Relaxed structures: MnFe3Co3Pt

Biaxial strain was applied to MnFe3Co3Pt in the (001) plane. Positive strain is tensile. The atoms and the rest of the lattice relaxed, so that the only stress is the imposed one.

MnFe3Co3Pt (P4mm), spin-polarized, not the ground state, relaxed in LDA (our DFT code) (doubtful):
{"group": "P4mm", "cell": {"a": 3.501, "c": 6.931}, "sites": [["Co", "1a", 0, 0, 0.9956], ["Co", "2c", 0, 0.5, 0.2361], ["Fe", "1b", 0.5, 0.5, 0.0023], ["Fe", "2c", 0, 0.5, 0.7627], ["Mn", "1b", 0.5, 0.5, 0.5033], ["Pt", "1a", 0, 0, 0.5012]]}

MnFe3Co3Pt (P4mm), spin-polarized, not the ground state, relaxed in HSE06 (our DFT code) (doubtful):
{"group": "P4mm", "cell": {"a": 3.632, "c": 7.987}, "sites": [["Co", "1a", 0, 0, 0.0026], ["Co", "2c", 0, 0.5, 0.2414], ["Fe", "1b", 0.5, 0.5, 0.0115], ["Fe", "2c", 0, 0.5, 0.7589], ["Mn", "1b", 0.5, 0.5, 0.4877], ["Pt", "1a", 0, 0, 0.4977]]}

MnFe3Co3Pt (P4mm), -1% biaxial strain in the (001) plane, spin-polarized, not the ground state, relaxed in PBEsol (VASP):
{"group": "P4mm", "cell": {"a": 3.538, "c": 7.358}, "sites": [["Co", "1a", 0, 0, 0.0077], ["Co", "2c", 0, 0.5, 0.2348], ["Fe", "1b", 0.5, 0.5, 0.0135], ["Fe", "2c", 0, 0.5, 0.7648], ["Mn", "1b", 0.5, 0.5, 0.483], ["Pt", "1a", 0, 0, 0.4966]]}

MnFe3Co3Pt (P4mm), -1% biaxial strain in the (001) plane, spin-polarized, not the ground state, relaxed in LDA (our DFT code) (doubtful):
{"group": "P4mm", "cell": {"a": 3.466, "c": 6.994}, "sites": [["Co", "1a", 0, 0, 0.996], ["Co", "2c", 0, 0.5, 0.2364], ["Fe", "1b", 0.5, 0.5, 0.0016], ["Fe", "2c", 0, 0.5, 0.7623], ["Mn", "1b", 0.5, 0.5, 0.5039], ["Pt", "1a", 0, 0, 0.501]]}

MnFe3Co3Pt (P4mm), -2% biaxial strain in the (001) plane, spin-polarized, not the ground state, relaxed in PBEsol (VASP) (doubtful):
{"group": "P4mm", "cell": {"a": 3.502, "c": 7.437}, "sites": [["Co", "1a", 0, 0, 0.0074], ["Co", "2c", 0, 0.5, 0.2355], ["Fe", "1b", 0.5, 0.5, 0.0132], ["Fe", "2c", 0, 0.5, 0.7642], ["Mn", "1b", 0.5, 0.5, 0.4829], ["Pt", "1a", 0, 0, 0.497]]}

MnFe3Co3Pt (P4mm), -2% biaxial strain in the (001) plane, spin-polarized, not the ground state, relaxed in LDA (our DFT code) (doubtful):
{"group": "P4mm", "cell": {"a": 3.431, "c": 7.057}, "sites": [["Co", "1a", 0, 0, 0.9963], ["Co", "2c", 0, 0.5, 0.2366], ["Fe", "1b", 0.5, 0.5, 0.0011], ["Fe", "2c", 0, 0.5, 0.7621], ["Mn", "1b", 0.5, 0.5, 0.5043], ["Pt", "1a", 0, 0, 0.501]]}

MnFe3Co3Pt (P4mm), -2% biaxial strain in the (001) plane, spin-polarized, not the ground state, relaxed in HSE06 (our DFT code) (doubtful):
{"group": "P4mm", "cell": {"a": 3.554, "c": 8.131}, "sites": [["Co", "1a", 0, 0, 0.0035], ["Co", "2c", 0, 0.5, 0.2405], ["Fe", "1b", 0.5, 0.5, 0.0096], ["Fe", "2c", 0, 0.5, 0.7594], ["Mn", "1b", 0.5, 0.5, 0.4885], ["Pt", "1a", 0, 0, 0.4987]]}

MnFe3Co3Pt (P4mm), -3% biaxial strain in the (001) plane, other dimensions held, spin-polarized, not the ground state, relaxed in PBEsol (VASP):
{"group": "P4mm", "cell": {"a": 3.466, "c": 7.277}, "sites": [["Co", "1a", 0, 0, 0.0068], ["Co", "2c", 0, 0.5, 0.2358], ["Fe", "1b", 0.5, 0.5, 0.0124], ["Fe", "2c", 0, 0.5, 0.7641], ["Mn", "1b", 0.5, 0.5, 0.4842], ["Pt", "1a", 0, 0, 0.4969]]}

MnFe3Co3Pt (P4mm), -3% biaxial strain in the (001) plane, other dimensions held, spin-polarized, not the ground state, relaxed in LDA (our DFT code) (doubtful):
{"group": "P4mm", "cell": {"a": 3.396, "c": 6.932}, "sites": [["Co", "1a", 0, 0, 0.9968], ["Co", "2c", 0, 0.5, 0.2372], ["Fe", "1b", 0.5, 0.5, 0.9995], ["Fe", "2c", 0, 0.5, 0.7622], ["Mn", "1b", 0.5, 0.5, 0.5042], ["Pt", "1a", 0, 0, 0.5007]]}
